Relaxed structures: LiOsO3

Films of LiOsO3 with (11-20) faces were cut to different thicknesses. Each has the bulk's composition, and bare surfaces. Indices refer to the conventional cell of the ordered crystal (R-3c). The in-plane lattice was held at the bulk's, and all atoms relaxed.

LiOsO3 (R-3c), relaxed in r2SCAN+rVV10:
{"group": "R-3c", "cell": {"a": 5.082, "c": 12.991}, "sites": [["Li", "6a", 0, 0, 0.25], ["O", "18e", 0, 0.3719, 0.75], ["Os", "6b", 0, 0, 0]]}

The (11-20) surface of LiOsO3 (R-3c), 5.1 Å film, relaxed in r2SCAN+rVV10:
20
Lattice="7.2926 -0.0039 0 -0.2078 5.2265 0 0 0 17.4507" pbc="T T F"
O 2.998 1.333 6.331
O 0.44 3.891 6.331
O 5.366 2.61 6.984
Li 1.823 -0.001 7.233
Li 5.469 -0.003 7.199
Os 3.534 2.503 7.517
Os -0.095 2.722 7.517
O 6.839 0.881 8.224
O 1.719 2.612 8.24
O 3.892 4.339 8.224
O 1.823 -0.001 9.211
O 3.996 1.726 9.226
O 6.735 3.494 9.226
Os 0.009 0.109 9.934
Os 3.43 5.116 9.934
Li 1.719 2.612 10.217
Li 5.366 2.61 10.252
O 5.469 -0.003 10.466
O 0.544 1.278 11.12
O 2.894 3.947 11.12

The (11-20) surface of LiOsO3 (R-3c), 7.6 Å film, relaxed in r2SCAN+rVV10:
30
Lattice="7.2926 -0.0039 0 -0.2078 5.2265 0 0 0 19.9986" pbc="T T F"
O 2.955 1.408 6.251
O 0.484 3.816 6.251
O 5.366 2.61 6.969
Li 1.823 -0.001 7.283
Li 5.469 -0.003 7.348
Os 3.545 2.485 7.492
Os -0.106 2.739 7.492
O 1.719 2.612 8.178
O 6.827 0.903 8.29
O 3.904 4.318 8.29
O 3.987 1.694 9.16
O 6.744 3.527 9.16
O 1.823 -0.001 9.353
Os 0 0 9.999
Os 3.646 -0.002 9.999
Li 1.719 2.612 9.989
Li 5.366 2.61 10.009
O 5.469 -0.003 10.646
O 0.341 1.696 10.839
O 3.098 3.529 10.839
O 3.181 0.905 11.708
O 0.258 4.32 11.708
O 5.366 2.61 11.82
Os 7.191 2.483 12.506
Os 3.54 2.738 12.506
Li 1.823 -0.001 12.65
Li 5.469 -0.003 12.715
O 1.719 2.612 13.03
O 6.601 1.406 13.748
O 4.13 3.814 13.748
